Relaxed structures: MoSi2

In MoSi2, one Mo atom in 9 was replaced by V, Mn or Re. All runs used one cell of 27 atoms, in which the atoms and the lattice relaxed.

V substituting for Mo in MoSi2 (P6222), 1 in 9, relaxed in r2SCAN (VASP):
27
Lattice="0 7.9535 0 6.8832 3.9768 0.0002 2.2942 3.9768 -6.5265" pbc="T T T"
Si 2.317 10.645 -6.523
Si 6.856 13.215 -6.523
Si 5.711 7.303 -4.351
Si 8.055 8.6 -4.353
Mo 5.735 9.94 -4.351
Si 3.438 11.285 -4.389
Si 5.741 12.579 -4.385
Mo 3.441 5.971 -4.347
Si 3.463 8.599 -4.347
Si 8.005 11.287 -4.346
Mo 8.033 13.915 -4.347
Si 1.172 3.326 -2.176
Si 3.42 4.622 -2.18
Mo 1.149 5.963 -2.175
Mo 5.734 5.962 -2.179
Si 5.711 8.6 -2.173
Mo 3.442 9.948 -2.18
Si 5.762 11.287 -2.18
Si 3.445 7.308 -2.138
Si 1.142 8.602 -2.141
Si 0.027 1.285 -0.003
Si 2.294 2.653 0
Mo 4.589 3.976 0.001
Si 2.294 5.298 0
Si 4.566 6.668 -0.003
V 2.294 7.954 0
Mo 6.883 7.953 0

V substituting for Mo in MoSi2 (P6222), 1 in 9, relaxed in PBEsol (Quantum ESPRESSO):
27
Lattice="0 7.9296 0 6.8627 3.9648 0.0002 2.2874 3.9648 -6.5102" pbc="T T T"
Si 2.308 10.609 -6.507
Si 6.837 13.179 -6.507
Si 3.429 11.25 -4.377
Si 5.722 12.542 -4.373
Mo 3.43 5.953 -4.336
Si 5.697 7.28 -4.34
Si 3.45 8.575 -4.335
Si 8.028 8.576 -4.342
Mo 5.718 9.91 -4.341
Si 7.983 11.252 -4.335
Mo 8.009 13.873 -4.336
Si 1.166 3.315 -2.17
Si 3.412 4.61 -2.175
Mo 1.145 5.945 -2.169
Mo 5.717 5.944 -2.174
Si 5.697 8.576 -2.168
Mo 3.433 9.918 -2.174
Si 5.742 11.252 -2.175
Si 3.433 7.285 -2.133
Si 1.14 8.577 -2.137
Si 0.025 1.285 -0.003
Si 2.288 2.644 0
Mo 4.576 3.965 0
Si 2.288 5.283 0
Si 4.554 6.644 -0.003
V 2.288 7.93 0
Mo 6.862 7.929 0

Mn substituting for Mo in MoSi2 (P6222), 1 in 9, spin-polarized, relaxed in r2SCAN (VASP):
27
Lattice="0 7.9407 0 6.8358 3.9704 0.0031 2.2757 3.9704 -6.5528" pbc="T T T"
Si 2.303 5.259 -6.539
Mo 6.842 7.941 -6.548
Si 6.808 10.624 -6.539
Mo 3.426 5.959 -4.357
Si 5.67 7.282 -4.367
Si 3.44 8.586 -4.367
Si 8.004 8.584 -4.36
Mo 5.682 9.919 -4.36
Si 3.44 11.265 -4.41
Si 7.937 11.273 -4.356
Si 5.676 12.563 -4.406
Mo 7.97 13.894 -4.377
Si 1.163 3.311 -2.184
Si 3.393 4.616 -2.184
Mo 1.151 5.949 -2.191
Mo 5.698 5.953 -2.171
Si 5.664 8.584 -2.187
Mo 3.407 9.929 -2.193
Si 5.732 11.273 -2.192
Si 3.392 7.295 -2.14
Si 1.157 8.592 -2.145
Si 2.279 2.65 0.001
Si 2.279 5.294 0.001
Si 0.025 6.654 -0.012
Mo 6.826 7.941 0.001
Mn 2.279 7.951 0.001
Si 4.53 9.229 -0.011

Mn substituting for Mo in MoSi2 (P6222), 1 in 9, spin-polarized, relaxed in PBEsol (Quantum ESPRESSO):
27
Lattice="0 7.9126 0 6.8129 3.9563 0.0047 2.2665 3.9563 -6.5325" pbc="T T T"
Si 2.293 5.243 -6.518
Mo 6.817 7.913 -6.527
Si 6.785 10.585 -6.516
Si 5.652 7.254 -4.351
Si 3.423 8.556 -4.351
Mo 5.661 9.885 -4.35
Si 3.428 11.224 -4.402
Si 5.654 12.519 -4.394
Mo 7.943 13.843 -4.363
Mo 3.412 5.937 -4.345
Si 7.971 8.557 -4.345
Si 7.914 11.23 -4.339
Si 1.157 3.298 -2.178
Si 3.385 4.6 -2.178
Mo 1.148 5.928 -2.179
Mo 5.679 5.931 -2.162
Si 5.65 8.557 -2.179
Mo 3.396 9.893 -2.185
Si 5.708 11.23 -2.185
Si 3.38 7.268 -2.127
Si 1.154 8.563 -2.135
Si 2.271 2.64 0.002
Si 2.271 5.274 0.002
Si 0.024 6.629 -0.013
Mn 2.271 7.93 0.002
Mo 6.805 7.913 0.002
Si 4.515 9.199 -0.011

Re substituting for Mo in MoSi2 (P6222), 1 in 9, relaxed in r2SCAN (VASP):
27
Lattice="0 7.947 0 6.8588 3.9735 -0.0004 2.2866 3.9735 -6.5842" pbc="T T T"
Si 2.287 5.279 -6.574
Si 6.861 10.615 -6.577
Mo 3.438 5.958 -4.385
Si 5.696 7.29 -4.389
Si 3.451 8.599 -4.391
Si 8.023 8.597 -4.388
Mo 5.713 9.938 -4.388
Si 3.417 11.268 -4.389
Si 7.978 11.272 -4.39
Si 5.729 12.576 -4.389
Mo 7.998 13.908 -4.402
Si 1.163 3.317 -2.196
Si 3.408 4.626 -2.193
Mo 1.146 5.964 -2.196
Mo 5.72 5.961 -2.183
Si 3.442 7.295 -2.195
Si 1.13 8.603 -2.195
Si 5.695 8.597 -2.197
Mo 3.421 9.931 -2.199
Si 5.74 11.272 -2.195
Si 2.286 2.672 0
Mo 4.574 3.974 -0.001
Si 2.286 5.271 0
Re 2.286 7.943 0
Mo 6.858 7.947 0
Si 4.573 9.253 -0.01
Si 6.857 10.615 -0.008

Re substituting for Mo in MoSi2 (P6222), 1 in 9, relaxed in PBEsol (Quantum ESPRESSO):
27
Lattice="0 7.9242 0 6.8387 3.9621 0 2.2795 3.9621 -6.5678" pbc="T T T"
Si 2.278 5.267 -6.559
Si 6.841 10.582 -6.561
Mo 9.117 11.886 -6.567
Mo 3.428 5.939 -4.375
Si 5.681 7.27 -4.377
Si 3.438 8.575 -4.38
Si 7.997 8.574 -4.376
Mo 5.694 9.909 -4.377
Si 3.407 11.234 -4.378
Si 7.957 11.238 -4.378
Si 5.712 12.541 -4.377
Mo 7.974 13.869 -4.39
Si 1.158 3.307 -2.19
Si 3.401 4.613 -2.188
Mo 1.144 5.947 -2.19
Mo 5.703 5.945 -2.178
Si 3.431 7.272 -2.19
Si 1.127 8.579 -2.19
Si 5.681 8.574 -2.191
Mo 3.411 9.901 -2.193
Si 5.72 11.238 -2.189
Si 2.28 2.663 0
Mo 4.56 3.962 -0.001
Si 2.28 5.258 0
Re 2.28 7.923 0
Si 4.56 9.229 -0.009
Si 6.837 10.582 -0.007
